Relaxed structures: WCoPt

In WCoPt, every Pt atom was replaced by Cu, Ru or Ir. Each began in the structure of WCoPt, and the atoms and the lattice relaxed within its symmetry.

WCoPt (Imm2), relaxed in vdW-DF3-opt2 (Quantum ESPRESSO):
{"group": "Imm2", "cell": {"a": 2.706, "b": 3.709, "c": 8.177}, "sites": [["Co", "2a", 0, 0, 0.6507], ["Pt", "2a", 0, 0, 0.3224], ["W", "2a", 0, 0, 0.0003]]}

WCoPt (Imm2), relaxed in optB88-vdW (VASP):
{"group": "Imm2", "cell": {"a": 2.721, "b": 3.728, "c": 8.241}, "sites": [["Co", "2a", 0, 0, 0.6499], ["Pt", "2a", 0, 0, 0.3225], ["W", "2a", 0, 0, 0.001]]}

WCoPt (Imm2), relaxed in HISS (our DFT code):
{"group": "Imm2", "cell": {"a": 2.676, "b": 3.674, "c": 8.14}, "sites": [["Co", "2a", 0, 0, 0.6485], ["Pt", "2a", 0, 0, 0.323], ["W", "2a", 0, 0, 0.0019]]}

WCoCu (Imm2), relaxed in PBEsol (our DFT code):
{"group": "Imm2", "cell": {"a": 2.636, "b": 3.632, "c": 7.671}, "sites": [["Co", "2a", 0, 0, 0.6591], ["Cu", "2a", 0, 0, 0.3211], ["W", "2a", 0, 0, 0.9933]]}

WCoCu (Imm2), relaxed in vdW-DF3-opt2 (Quantum ESPRESSO):
{"group": "Imm2", "cell": {"a": 2.648, "b": 3.644, "c": 7.699}, "sites": [["Co", "2a", 0, 0, 0.659], ["Cu", "2a", 0, 0, 0.3211], ["W", "2a", 0, 0, 0.9933]]}

WCoCu (Imm2), relaxed in optB88-vdW (VASP):
{"group": "Imm2", "cell": {"a": 2.659, "b": 3.677, "c": 7.753}, "sites": [["Co", "2a", 0, 0, 0.6587], ["Cu", "2a", 0, 0, 0.3211], ["W", "2a", 0, 0, 0.9936]]}

WCoCu (Imm2), relaxed in HISS (our DFT code):
{"group": "Imm2", "cell": {"a": 2.631, "b": 3.607, "c": 7.669}, "sites": [["Co", "2a", 0, 0, 0.6581], ["Cu", "2a", 0, 0, 0.3209], ["W", "2a", 0, 0, 0.9945]]}

WCoCu (Imm2), relaxed in HSE06 (our DFT code):
{"group": "Imm2", "cell": {"a": 2.642, "b": 3.626, "c": 7.703}, "sites": [["Co", "2a", 0, 0, 0.6581], ["Cu", "2a", 0, 0, 0.3209], ["W", "2a", 0, 0, 0.9944]]}

WCoRu (Imm2), spin-polarized, relaxed in PBEsol (our DFT code):
{"group": "Imm2", "cell": {"a": 2.677, "b": 3.689, "c": 7.99}, "sites": [["Co", "2a", 0, 0, 0.6604], ["Ru", "2a", 0, 0, 0.3191], ["W", "2a", 0, 0, 0.9939]]}

WCoRu (Imm2), spin-polarized, relaxed in optB88-vdW (VASP):
{"group": "Imm2", "cell": {"a": 2.702, "b": 3.726, "c": 8.056}, "sites": [["Co", "2a", 0, 0, 0.6601], ["Ru", "2a", 0, 0, 0.3194], ["W", "2a", 0, 0, 0.9939]]}

WCoIr (Imm2), spin-polarized, relaxed in PBEsol (our DFT code):
{"group": "Imm2", "cell": {"a": 2.697, "b": 3.697, "c": 8.02}, "sites": [["Co", "2a", 0, 0, 0.6578], ["Ir", "2a", 0, 0, 0.3214], ["W", "2a", 0, 0, 0.9941]]}

WCoIr (Imm2), spin-polarized, relaxed in optB88-vdW (VASP):
{"group": "Imm2", "cell": {"a": 2.728, "b": 3.734, "c": 8.1}, "sites": [["Co", "2a", 0, 0, 0.6573], ["Ir", "2a", 0, 0, 0.3216], ["W", "2a", 0, 0, 0.9945]]}

WCoIr (Imm2), spin-polarized, relaxed in HISS (our DFT code) (doubtful: it relaxed to a cell whose proportions differ from the given one's by over 8%):
{"group": "Imm2", "cell": {"a": 2.792, "b": 3.535, "c": 8.405}, "sites": [["Co", "2a", 0, 0, 0.6566], ["Ir", "2a", 0, 0, 0.3238], ["W", "2a", 0, 0, 0.9931]]}

WCoIr (Imm2), spin-polarized, relaxed in HSE06 (our DFT code) (doubtful: it relaxed to a cell whose proportions differ from the given one's by over 8%):
{"group": "Imm2", "cell": {"a": 2.804, "b": 3.542, "c": 8.408}, "sites": [["Co", "2a", 0, 0, 0.6561], ["Ir", "2a", 0, 0, 0.3235], ["W", "2a", 0, 0, 0.9938]]}

WCoCu (Imm2), held on the lattice of WCoPt, relaxed in r2SCAN (our DFT code):
{"group": "Imm2", "cell": {"a": 2.702, "b": 3.702, "c": 8.181}, "sites": [["Co", "2a", 0, 0, 0.6543], ["Cu", "2a", 0, 0, 0.3209], ["W", "2a", 0, 0, 0.9983]]}

WCoCu (Imm2), held on the lattice of WCoPt, relaxed in PBEsol (our DFT code):
{"group": "Imm2", "cell": {"a": 2.692, "b": 3.699, "c": 8.124}, "sites": [["Co", "2a", 0, 0, 0.6547], ["Cu", "2a", 0, 0, 0.321], ["W", "2a", 0, 0, 0.9977]]}

WCoCu (Imm2), held on the lattice of WCoPt, relaxed in optB88-vdW (VASP):
{"group": "Imm2", "cell": {"a": 2.721, "b": 3.728, "c": 8.241}, "sites": [["Co", "2a", 0, 0, 0.6531], ["Cu", "2a", 0, 0, 0.3211], ["W", "2a", 0, 0, 0.9992]]}

WCoCu (Imm2), held on the lattice of WCoPt, relaxed in HISS (our DFT code):
{"group": "Imm2", "cell": {"a": 2.676, "b": 3.675, "c": 8.141}, "sites": [["Co", "2a", 0, 0, 0.6507], ["Cu", "2a", 0, 0, 0.3216], ["W", "2a", 0, 0, 0.0011]]}

WCoCu (Imm2), held on the lattice of WCoPt, relaxed in HSE06 (our DFT code):
{"group": "Imm2", "cell": {"a": 2.686, "b": 3.694, "c": 8.158}, "sites": [["Co", "2a", 0, 0, 0.6513], ["Cu", "2a", 0, 0, 0.3215], ["W", "2a", 0, 0, 0.0005]]}
